Relaxed structures: Sn6Ge5Si5

In Sn6Ge5Si5, one Ge atom in 15 (site 3 of 5) was replaced by Ga, As or Sb. All runs used one cell of 48 atoms, in which the atoms and the lattice relaxed.

Sn6Ge5Si5 (P3m1), relaxed in r2SCAN+D3(BJ)-ATM:
{"group": "P3m1", "cell": {"a": 4.181, "c": 27.502}, "sites": [["Ge", "1a", 0, 0, 0.207], ["Ge", "1a", 0, 0, 0.4476], ["Ge", "1a", 0, 0, 0.7932], ["Ge", "1b", "1/3", "2/3", 0.0766], ["Ge", "1b", "1/3", "2/3", 0.5782], ["Si", "1a", 0, 0, 0.7068], ["Si", "1a", 0, 0, 0.9476], ["Si", "1c", "2/3", "1/3", 0.3352], ["Si", "1c", "2/3", "1/3", 0.4215], ["Si", "1c", "2/3", "1/3", 0.9233], ["Sn", "1a", 0, 0, 0.0421], ["Sn", "1a", 0, 0, 0.3024], ["Sn", "1a", 0, 0, 0.5436], ["Sn", "1b", "1/3", "2/3", 0.1725], ["Sn", "1b", "1/3", "2/3", 0.6742], ["Sn", "1c", "2/3", "1/3", 0.8281]]}

Ga substituting for Ge (site 3 of 5) in Sn6Ge5Si5 (P3m1), 1 in 15, relaxed in r2SCAN:
{"group": "P31m", "cell": {"a": 7.246, "c": 27.68}, "sites": [["Ga", "1a", 0, 0, 0.7916], ["Ge", "1a", 0, 0, 0.207], ["Ge", "1a", 0, 0, 0.5524], ["Ge", "2b", "1/3", "2/3", 0.2069], ["Ge", "2b", "1/3", "2/3", 0.552], ["Ge", "2b", "1/3", "2/3", 0.7934], ["Ge", "3c", 0, 0.6649, 0.9232], ["Ge", "3c", 0, 0.6669, 0.4215], ["Si", "1a", 0, 0, 0.0523], ["Si", "1a", 0, 0, 0.293], ["Si", "2b", "1/3", "2/3", 0.0528], ["Si", "2b", "1/3", "2/3", 0.293], ["Si", "3c", 0, 0.3324, 0.6643], ["Si", "3c", 0, 0.3331, 0.0768], ["Si", "3c", 0, 0.3343, 0.5786], ["Sn", "1a", 0, 0, 0.4566], ["Sn", "1a", 0, 0, 0.6979], ["Sn", "1a", 0, 0, 0.9579], ["Sn", "2b", "1/3", "2/3", 0.4562], ["Sn", "2b", "1/3", "2/3", 0.6978], ["Sn", "2b", "1/3", "2/3", 0.9587], ["Sn", "3c", 0, 0.3332, 0.1717], ["Sn", "3c", 0, 0.6667, 0.3259], ["Sn", "3c", 0, 0.6708, 0.8279]]}

Ga substituting for Ge (site 3 of 5) in Sn6Ge5Si5 (P3m1), 1 in 15, relaxed in PBEsol:
{"group": "P31m", "cell": {"a": 7.227, "c": 27.597}, "sites": [["Ga", "1a", 0, 0, 0.7911], ["Ge", "1a", 0, 0, 0.2068], ["Ge", "1a", 0, 0, 0.5528], ["Ge", "2b", "1/3", "2/3", 0.2068], ["Ge", "2b", "1/3", "2/3", 0.5522], ["Ge", "2b", "1/3", "2/3", 0.7932], ["Ge", "3c", 0, 0.665, 0.9234], ["Ge", "3c", 0, 0.667, 0.4215], ["Si", "1a", 0, 0, 0.0527], ["Si", "1a", 0, 0, 0.293], ["Si", "2b", "1/3", "2/3", 0.0533], ["Si", "2b", "1/3", "2/3", 0.293], ["Si", "3c", 0, 0.3326, 0.6641], ["Si", "3c", 0, 0.3331, 0.0766], ["Si", "3c", 0, 0.3344, 0.5782], ["Sn", "1a", 0, 0, 0.4569], ["Sn", "1a", 0, 0, 0.6975], ["Sn", "1a", 0, 0, 0.9584], ["Sn", "2b", "1/3", "2/3", 0.4565], ["Sn", "2b", "1/3", "2/3", 0.6976], ["Sn", "2b", "1/3", "2/3", 0.9592], ["Sn", "3c", 0, 0.3332, 0.1714], ["Sn", "3c", 0, 0.6668, 0.3258], ["Sn", "3c", 0, 0.6714, 0.8281]]}

Ga substituting for Ge (site 3 of 5) in Sn6Ge5Si5 (P3m1), 1 in 15, relaxed in r2SCAN+D3(BJ)-ATM:
{"group": "P31m", "cell": {"a": 7.222, "c": 27.603}, "sites": [["Ga", "1a", 0, 0, 0.7916], ["Ge", "1a", 0, 0, 0.2072], ["Ge", "1a", 0, 0, 0.5524], ["Ge", "2b", "1/3", "2/3", 0.2072], ["Ge", "2b", "1/3", "2/3", 0.552], ["Ge", "2b", "1/3", "2/3", 0.7933], ["Ge", "3c", 0, 0.6649, 0.9229], ["Ge", "3c", 0, 0.6669, 0.4215], ["Si", "1a", 0, 0, 0.0519], ["Si", "1a", 0, 0, 0.2932], ["Si", "2b", "1/3", "2/3", 0.0524], ["Si", "2b", "1/3", "2/3", 0.2932], ["Si", "3c", 0, 0.3324, 0.6644], ["Si", "3c", 0, 0.3331, 0.0771], ["Si", "3c", 0, 0.3343, 0.5786], ["Sn", "1a", 0, 0, 0.4567], ["Sn", "1a", 0, 0, 0.698], ["Sn", "1a", 0, 0, 0.9574], ["Sn", "2b", "1/3", "2/3", 0.4563], ["Sn", "2b", "1/3", "2/3", 0.6978], ["Sn", "2b", "1/3", "2/3", 0.9583], ["Sn", "3c", 0, 0.3332, 0.172], ["Sn", "3c", 0, 0.6667, 0.3261], ["Sn", "3c", 0, 0.6709, 0.8276]]}

As substituting for Ge (site 3 of 5) in Sn6Ge5Si5 (P3m1), 1 in 15, relaxed in r2SCAN:
{"group": "P31m", "cell": {"a": 7.27, "c": 27.615}, "sites": [["As", "1a", 0, 0, 0.7923], ["Ge", "1a", 0, 0, 0.2067], ["Ge", "1a", 0, 0, 0.5517], ["Ge", "2b", "1/3", "2/3", 0.2067], ["Ge", "2b", "1/3", "2/3", 0.5519], ["Ge", "2b", "1/3", "2/3", 0.7918], ["Ge", "3c", 0, 0.6666, 0.4215], ["Ge", "3c", 0, 0.6679, 0.9249], ["Si", "1a", 0, 0, 0.0541], ["Si", "1a", 0, 0, 0.2932], ["Si", "2b", "1/3", "2/3", 0.0537], ["Si", "2b", "1/3", "2/3", 0.2932], ["Si", "3c", 0, 0.3332, 0.5775], ["Si", "3c", 0, 0.3336, 0.0771], ["Si", "3c", 0, 0.3355, 0.6637], ["Sn", "1a", 0, 0, 0.4556], ["Sn", "1a", 0, 0, 0.6945], ["Sn", "1a", 0, 0, 0.9599], ["Sn", "2b", "1/3", "2/3", 0.4557], ["Sn", "2b", "1/3", "2/3", 0.6964], ["Sn", "2b", "1/3", "2/3", 0.9592], ["Sn", "3c", 0, 0.3334, 0.1723], ["Sn", "3c", 0, 0.6621, 0.8291], ["Sn", "3c", 0, 0.6666, 0.3254]]}

As substituting for Ge (site 3 of 5) in Sn6Ge5Si5 (P3m1), 1 in 15, relaxed in PBEsol:
{"group": "P31m", "cell": {"a": 7.245, "c": 27.551}, "sites": [["As", "1a", 0, 0, 0.7921], ["Ge", "1a", 0, 0, 0.2065], ["Ge", "1a", 0, 0, 0.5522], ["Ge", "2b", "1/3", "2/3", 0.2066], ["Ge", "2b", "1/3", "2/3", 0.5524], ["Ge", "2b", "1/3", "2/3", 0.7917], ["Ge", "3c", 0, 0.6665, 0.4215], ["Ge", "3c", 0, 0.6681, 0.925], ["Si", "1a", 0, 0, 0.0545], ["Si", "1a", 0, 0, 0.293], ["Si", "2b", "1/3", "2/3", 0.0539], ["Si", "2b", "1/3", "2/3", 0.293], ["Si", "3c", 0, 0.333, 0.5775], ["Si", "3c", 0, 0.3336, 0.0765], ["Si", "3c", 0, 0.3355, 0.6636], ["Sn", "1a", 0, 0, 0.4562], ["Sn", "1a", 0, 0, 0.6945], ["Sn", "1a", 0, 0, 0.9603], ["Sn", "2b", "1/3", "2/3", 0.4564], ["Sn", "2b", "1/3", "2/3", 0.6963], ["Sn", "2b", "1/3", "2/3", 0.9595], ["Sn", "3c", 0, 0.3335, 0.1715], ["Sn", "3c", 0, 0.6625, 0.8291], ["Sn", "3c", 0, 0.6666, 0.3256]]}

As substituting for Ge (site 3 of 5) in Sn6Ge5Si5 (P3m1), 1 in 15, relaxed in r2SCAN+D3(BJ)-ATM:
{"group": "P31m", "cell": {"a": 7.248, "c": 27.525}, "sites": [["As", "1a", 0, 0, 0.7922], ["Ge", "1a", 0, 0, 0.2068], ["Ge", "1a", 0, 0, 0.5517], ["Ge", "2b", "1/3", "2/3", 0.2069], ["Ge", "2b", "1/3", "2/3", 0.5519], ["Ge", "2b", "1/3", "2/3", 0.7918], ["Ge", "3c", 0, 0.6666, 0.4216], ["Ge", "3c", 0, 0.668, 0.9247], ["Si", "1a", 0, 0, 0.054], ["Si", "1a", 0, 0, 0.2933], ["Si", "2b", "1/3", "2/3", 0.0535], ["Si", "2b", "1/3", "2/3", 0.2933], ["Si", "3c", 0, 0.3331, 0.5775], ["Si", "3c", 0, 0.3335, 0.0772], ["Si", "3c", 0, 0.3354, 0.6637], ["Sn", "1a", 0, 0, 0.4557], ["Sn", "1a", 0, 0, 0.6945], ["Sn", "1a", 0, 0, 0.9597], ["Sn", "2b", "1/3", "2/3", 0.4558], ["Sn", "2b", "1/3", "2/3", 0.6964], ["Sn", "2b", "1/3", "2/3", 0.959], ["Sn", "3c", 0, 0.3334, 0.1724], ["Sn", "3c", 0, 0.662, 0.829], ["Sn", "3c", 0, 0.6666, 0.3255]]}

Sb substituting for Ge (site 3 of 5) in Sn6Ge5Si5 (P3m1), 1 in 15, relaxed in r2SCAN:
{"group": "P31m", "cell": {"a": 7.287, "c": 27.71}, "sites": [["Ge", "1a", 0, 0, 0.2071], ["Ge", "1a", 0, 0, 0.551], ["Ge", "2b", "1/3", "2/3", 0.2069], ["Ge", "2b", "1/3", "2/3", 0.5505], ["Ge", "2b", "1/3", "2/3", 0.7913], ["Ge", "3c", 0, 0.665, 0.9268], ["Ge", "3c", 0, 0.6668, 0.421], ["Sb", "1a", 0, 0, 0.7922], ["Si", "1a", 0, 0, 0.0545], ["Si", "1a", 0, 0, 0.2933], ["Si", "2b", "1/3", "2/3", 0.0553], ["Si", "2b", "1/3", "2/3", 0.2931], ["Si", "3c", 0, 0.3329, 0.0779], ["Si", "3c", 0, 0.3348, 0.5762], ["Si", "3c", 0, 0.3378, 0.662], ["Sn", "1a", 0, 0, 0.455], ["Sn", "1a", 0, 0, 0.6897], ["Sn", "1a", 0, 0, 0.96], ["Sn", "2b", "1/3", "2/3", 0.4548], ["Sn", "2b", "1/3", "2/3", 0.6956], ["Sn", "2b", "1/3", "2/3", 0.9615], ["Sn", "3c", 0, 0.333, 0.1728], ["Sn", "3c", 0, 0.6455, 0.8313], ["Sn", "3c", 0, 0.6666, 0.3251]]}

Sb substituting for Ge (site 3 of 5) in Sn6Ge5Si5 (P3m1), 1 in 15, relaxed in PBEsol:
{"group": "P31m", "cell": {"a": 7.266, "c": 27.642}, "sites": [["Ge", "1a", 0, 0, 0.207], ["Ge", "1a", 0, 0, 0.5515], ["Ge", "2b", "1/3", "2/3", 0.2068], ["Ge", "2b", "1/3", "2/3", 0.5509], ["Ge", "2b", "1/3", "2/3", 0.7911], ["Ge", "3c", 0, 0.6651, 0.9269], ["Ge", "3c", 0, 0.6668, 0.421], ["Sb", "1a", 0, 0, 0.792], ["Si", "1a", 0, 0, 0.0547], ["Si", "1a", 0, 0, 0.2932], ["Si", "2b", "1/3", "2/3", 0.0556], ["Si", "2b", "1/3", "2/3", 0.293], ["Si", "3c", 0, 0.3329, 0.0775], ["Si", "3c", 0, 0.3347, 0.576], ["Si", "3c", 0, 0.338, 0.662], ["Sn", "1a", 0, 0, 0.4555], ["Sn", "1a", 0, 0, 0.6896], ["Sn", "1a", 0, 0, 0.9603], ["Sn", "2b", "1/3", "2/3", 0.4552], ["Sn", "2b", "1/3", "2/3", 0.6955], ["Sn", "2b", "1/3", "2/3", 0.9617], ["Sn", "3c", 0, 0.3329, 0.1723], ["Sn", "3c", 0, 0.6455, 0.8314], ["Sn", "3c", 0, 0.6666, 0.3252]]}

Sb substituting for Ge (site 3 of 5) in Sn6Ge5Si5 (P3m1), 1 in 15, relaxed in r2SCAN+D3(BJ)-ATM:
{"group": "P31m", "cell": {"a": 7.267, "c": 27.62}, "sites": [["Ge", "1a", 0, 0, 0.2073], ["Ge", "1a", 0, 0, 0.551], ["Ge", "2b", "1/3", "2/3", 0.2071], ["Ge", "2b", "1/3", "2/3", 0.5505], ["Ge", "2b", "1/3", "2/3", 0.7912], ["Ge", "3c", 0, 0.665, 0.9266], ["Ge", "3c", 0, 0.6668, 0.421], ["Sb", "1a", 0, 0, 0.7921], ["Si", "1a", 0, 0, 0.0543], ["Si", "1a", 0, 0, 0.2934], ["Si", "2b", "1/3", "2/3", 0.0552], ["Si", "2b", "1/3", "2/3", 0.2933], ["Si", "3c", 0, 0.333, 0.0781], ["Si", "3c", 0, 0.3348, 0.5761], ["Si", "3c", 0, 0.3378, 0.662], ["Sn", "1a", 0, 0, 0.4551], ["Sn", "1a", 0, 0, 0.6897], ["Sn", "1a", 0, 0, 0.9597], ["Sn", "2b", "1/3", "2/3", 0.4548], ["Sn", "2b", "1/3", "2/3", 0.6956], ["Sn", "2b", "1/3", "2/3", 0.9613], ["Sn", "3c", 0, 0.333, 0.173], ["Sn", "3c", 0, 0.6453, 0.8312], ["Sn", "3c", 0, 0.6666, 0.3252]]}
